Os4Ni5 (I4/mmm)

This crystal was built from Ru4Pt5 (I4/mmm) by replacing Ru by Os, then replacing Pt by Ni.

r2SCAN: meta-GGA DFT, gave the structure
HSE06: hybrid DFT, relaxed for itself
PBEsol: plane-wave DFT, relaxed for itself
PET-OMat-S: machine-learned potential, relaxed for itself

Computing times, on virtual CPUs of a shared AMD EPYC server
Method | k-points | One run
r2SCAN | 9×9×9 | 72 s on 1 CPU
PBEsol | 9×9×9 | 47 s on 1 CPU
r2SCAN+rVV10 | 9×9×9 | 50 s on 2 CPUs
HSE06 | 9×9×9 | 40 s on 16 CPUs
PET-OMat-S | n/a | under 1 s on 1 CPU
PBEsol+DMFT (w2dynamics) | 10×10×10 | not given
One run is the wall time to compute the 9-atom cell from scratch, at fixed geometry with those k-points, plus any analysis of its bands, orbitals and charges, which differs between methods. DMFT's k-points and times are for primitive cells, which can have fewer atoms, and one run covers its bands and all the iterations of its loop.

The properties listed below are for a state with no moment on Ni. HSE06 tends to make a metal's bands too wide and its moments too large, so a GGA is often nearer to measurement. The density of states is a broadened average over interpolated bands, and can be 20% or more from the value at the Fermi level itself.

data_Os4Ni5
_symmetry_space_group_name_H-M 'I4/mmm'
_symmetry_Int_Tables_number 139
_cell_length_a 7.692
_cell_length_b 7.692
_cell_length_c 3.705
_cell_angle_alpha 90
_cell_angle_beta 90
_cell_angle_gamma 90
loop_
_atom_site_label
_atom_site_fract_x
_atom_site_fract_y
_atom_site_fract_z
Os1 0 0.3308 0
Ni1 0 0 0
Ni2 0.3333 0.3333 0

Property | r2SCAN | HSE06 | PBEsol | PET-OMat-S
Formation energy (eV/atom) | 0.194 | 0.331 | 0.152 | 0.142
Volume per atom (Å³) | 12.18 | 12.06 | 12.08 | 12.51
Bulk modulus (GPa) | 295 | n/a | 300 | 265
Density of states at E_F (states/eV per atom) | 1.16 | 0.73 | 1.21 | n/a
Shear modulus (GPa) | 135 | n/a | 141 | 121
Debye temperature from elasticity (K) | 421 | n/a | 429 | 399
Highest phonon at Γ (cm⁻¹) | n/a | n/a | 259 | 255

It has no band gap in r2SCAN, and the states at the Fermi level are mainly Ni d and Os d. It has none in HSE06 either. Dynamical mean-field theory (PBEsol+DMFT in w2dynamics; U = 8.5 eV and J = 0.93 eV on Ni d) describes the paramagnet at 600 K. Such results depend on U and J. The paramagnet is a Fermi liquid. It has a mass enhancement of 1.3 and no large unscreened d moment.

At 0 K, PBEsol finds no imaginary vibration at the zone centre. In r2SCAN it is unstable against its elements.